Relaxed structures: Ti3InN2

One point defect at a time was put into Ti3InN2: N vacancy; Ti vacancy (3-fold site); Ti-on-In antisite. The perfect cell has 48 atoms. Its lattice was held, and the atoms relaxed.

Ti3InN2 (P63/mmc), relaxed in PBEsol:
{"group": "P6_3/mmc", "cell": {"a": 3.034, "c": 18.684}, "sites": [["In", "2b", 0, 0, 0.25], ["N", "4f", "1/3", "2/3", 0.566], ["Ti", "2a", 0, 0, 0], ["Ti", "4f", "1/3", "2/3", 0.1223]]}

A neutral N vacancy in Ti3InN2 (P63/mmc), 48-atom cell, relaxed in r2SCAN:
{"group": "P3m1", "cell": {"a": 6.104, "c": 18.85}, "sites": [["In", "1b", "1/3", "2/3", 0.2496], ["In", "1b", "1/3", "2/3", 0.7506], ["In", "3d", 0.3333, 0.1667, 0.2502], ["In", "3d", 0.3337, 0.1669, 0.75], ["N", "1a", 0, 0, 0.934], ["N", "1c", "2/3", "1/3", 0.066], ["N", "1c", "2/3", "1/3", 0.4339], ["N", "3d", 0.0007, 0.5004, 0.5648], ["N", "3d", 0.1655, 0.3311, 0.4351], ["N", "3d", 0.1667, 0.3333, 0.0662], ["N", "3d", 0.5, 0, 0.9342], ["Ti", "1a", 0, 0, 0.1226], ["Ti", "1a", 0, 0, 0.379], ["Ti", "1b", "1/3", "2/3", 0.0001], ["Ti", "1b", "1/3", "2/3", 0.5009], ["Ti", "1c", "2/3", "1/3", 0.6206], ["Ti", "1c", "2/3", "1/3", 0.8783], ["Ti", "3d", 0.0031, 0.5016, 0.3771], ["Ti", "3d", 0.1668, 0.3335, 0.8778], ["Ti", "3d", 0.1701, 0.3402, 0.6231], ["Ti", "3d", 0.3332, 0.1666, 0.0003], ["Ti", "3d", 0.3432, 0.1716, 0.498], ["Ti", "3d", 0.5, 0, 0.1226]]}

A neutral N vacancy in Ti3InN2 (P63/mmc), 48-atom cell, relaxed in PBEsol:
{"group": "P3m1", "cell": {"a": 6.068, "c": 18.684}, "sites": [["In", "1b", "1/3", "2/3", 0.2496], ["In", "1b", "1/3", "2/3", 0.7504], ["In", "3d", 0.3333, 0.1666, 0.2502], ["In", "3d", 0.3337, 0.1669, 0.75], ["N", "1a", 0, 0, 0.9338], ["N", "1c", "2/3", "1/3", 0.0661], ["N", "1c", "2/3", "1/3", 0.4335], ["N", "3d", 0, 0.5, 0.9341], ["N", "3d", 0.0005, 0.5003, 0.5651], ["N", "3d", 0.1655, 0.331, 0.4351], ["N", "3d", 0.1666, 0.3333, 0.0663], ["Ti", "1a", 0, 0, 0.1222], ["Ti", "1a", 0, 0, 0.3792], ["Ti", "1b", "1/3", "2/3", 0.0001], ["Ti", "1b", "1/3", "2/3", 0.501], ["Ti", "1c", "2/3", "1/3", 0.6205], ["Ti", "1c", "2/3", "1/3", 0.8786], ["Ti", "3d", 0.0032, 0.5016, 0.3774], ["Ti", "3d", 0.1668, 0.3335, 0.8782], ["Ti", "3d", 0.1698, 0.3397, 0.6229], ["Ti", "3d", 0.3332, 0.1666, 0.0003], ["Ti", "3d", 0.3438, 0.1719, 0.4978], ["Ti", "3d", 0.5, 0, 0.1222]]}

A neutral Ti vacancy (3-fold site) in Ti3InN2 (P63/mmc), 48-atom cell, relaxed in r2SCAN:
{"group": "P3m1", "cell": {"a": 6.104, "c": 18.85}, "sites": [["In", "1b", "1/3", "2/3", 0.2488], ["In", "1b", "1/3", "2/3", 0.7509], ["In", "3d", 0.3297, 0.1648, 0.2471], ["In", "3d", 0.3337, 0.1668, 0.7508], ["N", "1a", 0, 0, 0.5664], ["N", "1a", 0, 0, 0.9363], ["N", "1c", "2/3", "1/3", 0.0688], ["N", "1c", "2/3", "1/3", 0.4343], ["N", "3d", 0.1667, 0.3334, 0.4334], ["N", "3d", 0.172, 0.3439, 0.0647], ["N", "3d", 0.5001, 0.0001, 0.566], ["N", "3d", 0.5008, 0.0016, 0.9353], ["Ti", "1a", 0, 0, 0.3777], ["Ti", "1b", "1/3", "2/3", 0.5001], ["Ti", "1b", "1/3", "2/3", 0.995], ["Ti", "1c", "2/3", "1/3", 0.6229], ["Ti", "1c", "2/3", "1/3", 0.8793], ["Ti", "3d", 0.0078, 0.5039, 0.1197], ["Ti", "3d", 0.1662, 0.3324, 0.8791], ["Ti", "3d", 0.1668, 0.3336, 0.6226], ["Ti", "3d", 0.3263, 0.1632, 0.003], ["Ti", "3d", 0.3335, 0.1667, 0.5], ["Ti", "3d", 0.5004, 0.0007, 0.3775]]}

A neutral Ti vacancy (3-fold site) in Ti3InN2 (P63/mmc), 48-atom cell, relaxed in PBEsol:
{"group": "P3m1", "cell": {"a": 6.068, "c": 18.684}, "sites": [["In", "1b", "1/3", "2/3", 0.2487], ["In", "1b", "1/3", "2/3", 0.7509], ["In", "3d", 0.3297, 0.1649, 0.247], ["In", "3d", 0.3337, 0.1668, 0.7508], ["N", "1a", 0, 0, 0.5665], ["N", "1a", 0, 0, 0.9363], ["N", "1c", "2/3", "1/3", 0.0686], ["N", "1c", "2/3", "1/3", 0.4341], ["N", "3d", 0.1667, 0.3334, 0.4333], ["N", "3d", 0.1707, 0.3415, 0.0651], ["N", "3d", 0.5, 0.0001, 0.5661], ["N", "3d", 0.5006, 0.0012, 0.9351], ["Ti", "1a", 0, 0, 0.3782], ["Ti", "1b", "1/3", "2/3", 0.5001], ["Ti", "1b", "1/3", "2/3", 0.9955], ["Ti", "1c", "2/3", "1/3", 0.6225], ["Ti", "1c", "2/3", "1/3", 0.8797], ["Ti", "3d", 0.0076, 0.5038, 0.1193], ["Ti", "3d", 0.1662, 0.3325, 0.8795], ["Ti", "3d", 0.1668, 0.3336, 0.6222], ["Ti", "3d", 0.327, 0.1635, 0.0027], ["Ti", "3d", 0.3335, 0.1668, 0.5], ["Ti", "3d", 0.5002, 0.0005, 0.3778]]}

A neutral Ti-on-In antisite in Ti3InN2 (P63/mmc), 48-atom cell, relaxed in r2SCAN:
{"group": "P-6m2", "cell": {"a": 6.104, "c": 18.85}, "sites": [["In", "1f", "2/3", "1/3", 0.5], ["In", "3j", 0.1646, 0.3291, 0], ["In", "3k", 0.1664, 0.3328, 0.5], ["N", "2g", 0, 0, 0.184], ["N", "2h", "1/3", "2/3", 0.3154], ["N", "6n", 0.0019, 0.501, 0.1844], ["N", "6n", 0.3338, 0.1669, 0.3161], ["Ti", "1e", "2/3", "1/3", 0], ["Ti", "2g", 0, 0, 0.3721], ["Ti", "2h", "1/3", "2/3", 0.1255], ["Ti", "2i", "2/3", "1/3", 0.2503], ["Ti", "6n", 0.0005, 0.5002, 0.3726], ["Ti", "6n", 0.1669, 0.3338, 0.2503], ["Ti", "6n", 0.3369, 0.1685, 0.1276]]}

A neutral Ti-on-In antisite in Ti3InN2 (P63/mmc), 48-atom cell, relaxed in PBEsol:
{"group": "P-6m2", "cell": {"a": 6.068, "c": 18.684}, "sites": [["In", "1b", 0, 0, 0.5], ["In", "3j", 0.0038, 0.5019, 0], ["In", "3k", 0.0005, 0.5003, 0.5], ["N", "2h", "1/3", "2/3", 0.1836], ["N", "2i", "2/3", "1/3", 0.3156], ["N", "6n", 0.1664, 0.3329, 0.3162], ["N", "6n", 0.3352, 0.1676, 0.184], ["Ti", "1a", 0, 0, 0], ["Ti", "2g", 0, 0, 0.2502], ["Ti", "2h", "1/3", "2/3", 0.3717], ["Ti", "2i", "2/3", "1/3", 0.1261], ["Ti", "6n", 0.1651, 0.3301, 0.1278], ["Ti", "6n", 0.3338, 0.1669, 0.3722], ["Ti", "6n", 0.5002, 0.0004, 0.2502]]}
